Relaxed structures: W3MoO12

Biaxial strain was applied to W3MoO12 in the (001) plane. Positive strain is tensile. The atoms and the rest of the lattice relaxed, so that the only stress is the imposed one.

W3MoO12 (P4), -2% biaxial strain in the (001) plane, relaxed in PBEsol (VASP):
{"group": "P4", "cell": {"a": 5.135, "c": 7.938}, "sites": [["Mo", "1a", 0, 0, 0.7114], ["O", "1a", 0, 0, 0.4936], ["O", "1a", 0, 0, 0.992], ["O", "1b", 0.5, 0.5, 0.0082], ["O", "1b", 0.5, 0.5, 0.5087], ["O", "4d", 0.188, 0.6883, 0.2509], ["O", "4d", 0.1887, 0.3095, 0.7494], ["W", "1a", 0, 0, 0.2124], ["W", "1b", 0.5, 0.5, 0.2866], ["W", "1b", 0.5, 0.5, 0.786]]}

W3MoO12 (P4), -1% biaxial strain in the (001) plane, relaxed in PBEsol (VASP):
{"group": "P4", "cell": {"a": 5.188, "c": 7.907}, "sites": [["Mo", "1a", 0, 0, 0.7134], ["O", "1a", 0, 0, 0.4944], ["O", "1a", 0, 0, 0.9929], ["O", "1b", 0.5, 0.5, 0.0074], ["O", "1b", 0.5, 0.5, 0.5078], ["O", "4d", 0.1954, 0.6956, 0.2509], ["O", "4d", 0.1964, 0.3018, 0.7494], ["W", "1a", 0, 0, 0.2144], ["W", "1b", 0.5, 0.5, 0.2845], ["W", "1b", 0.5, 0.5, 0.7839]]}

W3MoO12 (P4), +1% biaxial strain in the (001) plane, relaxed in PBEsol (VASP):
{"group": "P4", "cell": {"a": 5.293, "c": 7.863}, "sites": [["Mo", "1a", 0, 0, 0.7166], ["O", "1a", 0, 0, 0.4959], ["O", "1a", 0, 0, 0.9945], ["O", "1b", 0.5, 0.5, 0.006], ["O", "1b", 0.5, 0.5, 0.5063], ["O", "4d", 0.2168, 0.717, 0.2509], ["O", "4d", 0.2193, 0.279, 0.7494], ["W", "1a", 0, 0, 0.2176], ["W", "1b", 0.5, 0.5, 0.2812], ["W", "1b", 0.5, 0.5, 0.7806]]}

W3MoO12 (P4), +2% biaxial strain in the (001) plane, relaxed in PBEsol (VASP):
{"group": "P4", "cell": {"a": 5.345, "c": 7.846}, "sites": [["Mo", "1a", 0, 0, 0.7182], ["O", "1a", 0, 0, 0.4968], ["O", "1a", 0, 0, 0.9951], ["O", "1b", 0.5, 0.5, 0.0052], ["O", "1b", 0.5, 0.5, 0.5057], ["O", "4d", 0.2439, 0.7442, 0.251], ["O", "4d", 0.2487, 0.7502, 0.7494], ["W", "1a", 0, 0, 0.2189], ["W", "1b", 0.5, 0.5, 0.2797], ["W", "1b", 0.5, 0.5, 0.779]]}

W3MoO12 (P4), +2% biaxial strain in the (001) plane, other dimensions held, relaxed in PBEsol (VASP):
{"group": "P4", "cell": {"a": 5.345, "c": 7.883}, "sites": [["Mo", "1a", 0, 0, 0.7175], ["O", "1a", 0, 0, 0.4973], ["O", "1a", 0, 0, 0.9957], ["O", "1b", 0.5, 0.5, 0.0046], ["O", "1b", 0.5, 0.5, 0.5052], ["O", "4d", 0.245, 0.7452, 0.2509], ["O", "4d", 0.2484, 0.7499, 0.7493], ["W", "1a", 0, 0, 0.2183], ["W", "1b", 0.5, 0.5, 0.2805], ["W", "1b", 0.5, 0.5, 0.7798]]}
